Relaxed structures: Sc4Pd2AgIn

In Sc4Pd2AgIn, a fraction x of the Ag atoms was replaced by Hg. Every composition used one cell of 16 atoms with 2 of these sites, and the atoms and the lattice relaxed.

Sc4Pd2AgIn (C2/m), relaxed in PBEsol (VASP):
{"group": "C2/m", "cell": {"a": 8.234, "b": 4.742, "c": 8.252, "beta": 109.68}, "sites": [["Ag", "2a", 0, 0, 0], ["In", "2d", 0, 0.5, 0.5], ["Pd", "4i", 0.2451, 0, 0.7355], ["Sc", "4i", 0.1212, 0, 0.3632], ["Sc", "4i", 0.128, 0.5, 0.8839]]}

Sc4Pd2AgIn (C2/m), relaxed in SOGGA (VASP):
{"group": "C2/m", "cell": {"a": 8.218, "b": 4.732, "c": 8.235, "beta": 109.68}, "sites": [["Ag", "2a", 0, 0, 0], ["In", "2d", 0, 0.5, 0.5], ["Pd", "4i", 0.2452, 0, 0.7358], ["Sc", "4i", 0.1212, 0, 0.3633], ["Sc", "4i", 0.128, 0.5, 0.8839]]}

Sc4Pd2AgIn (C2/m), relaxed in r2SCAN (VASP):
{"group": "C2/m", "cell": {"a": 8.316, "b": 4.788, "c": 8.334, "beta": 109.66}, "sites": [["Ag", "2a", 0, 0, 0], ["In", "2d", 0, 0.5, 0.5], ["Pd", "4i", 0.2452, 0, 0.736], ["Sc", "4i", 0.1212, 0, 0.3633], ["Sc", "4i", 0.128, 0.5, 0.8838]]}

Sc8Pd4AgHgIn2 (P2/m), relaxed in SOGGA (VASP):
{"group": "P2/m", "cell": {"a": 8.256, "b": 4.743, "c": 8.27, "beta": 109.76}, "sites": [["Ag", "1e", 0.5, 0.5, 0], ["Hg", "1a", 0, 0, 0], ["In", "1f", 0, 0.5, 0.5], ["In", "1g", 0.5, 0, 0.5], ["Pd", "2m", 0.2443, 0, 0.7355], ["Pd", "2n", 0.2556, 0.5, 0.2679], ["Sc", "2m", 0.1236, 0, 0.3686], ["Sc", "2m", 0.376, 0, 0.1183], ["Sc", "2n", 0.1312, 0.5, 0.8815], ["Sc", "2n", 0.3792, 0.5, 0.6361]]}

Sc8Pd4AgHgIn2 (P2/m), relaxed in r2SCAN (VASP):
{"group": "P2/m", "cell": {"a": 8.356, "b": 4.8, "c": 8.368, "beta": 109.73}, "sites": [["Ag", "1e", 0.5, 0.5, 0], ["Hg", "1a", 0, 0, 0], ["In", "1f", 0, 0.5, 0.5], ["In", "1g", 0.5, 0, 0.5], ["Pd", "2m", 0.245, 0, 0.7352], ["Pd", "2n", 0.2575, 0.5, 0.2697], ["Sc", "2m", 0.1235, 0, 0.3684], ["Sc", "2m", 0.3755, 0, 0.1182], ["Sc", "2n", 0.1308, 0.5, 0.8816], ["Sc", "2n", 0.3791, 0.5, 0.6362]]}

Sc4Pd2HgIn (C2/m), relaxed in PBEsol (VASP):
{"group": "C2/m", "cell": {"a": 8.282, "b": 4.769, "c": 8.332, "beta": 109.5}, "sites": [["Hg", "2a", 0, 0, 0], ["In", "2d", 0, 0.5, 0.5], ["Pd", "4i", 0.2427, 0, 0.7286], ["Sc", "4i", 0.1229, 0, 0.3686], ["Sc", "4i", 0.1263, 0.5, 0.8785]]}

Sc4Pd2HgIn (C2/m), relaxed in SOGGA (VASP):
{"group": "C2/m", "cell": {"a": 8.267, "b": 4.761, "c": 8.306, "beta": 109.51}, "sites": [["Hg", "2a", 0, 0, 0], ["In", "2d", 0, 0.5, 0.5], ["Pd", "4i", 0.2433, 0, 0.7302], ["Sc", "4i", 0.1229, 0, 0.3688], ["Sc", "4i", 0.1264, 0.5, 0.8788]]}
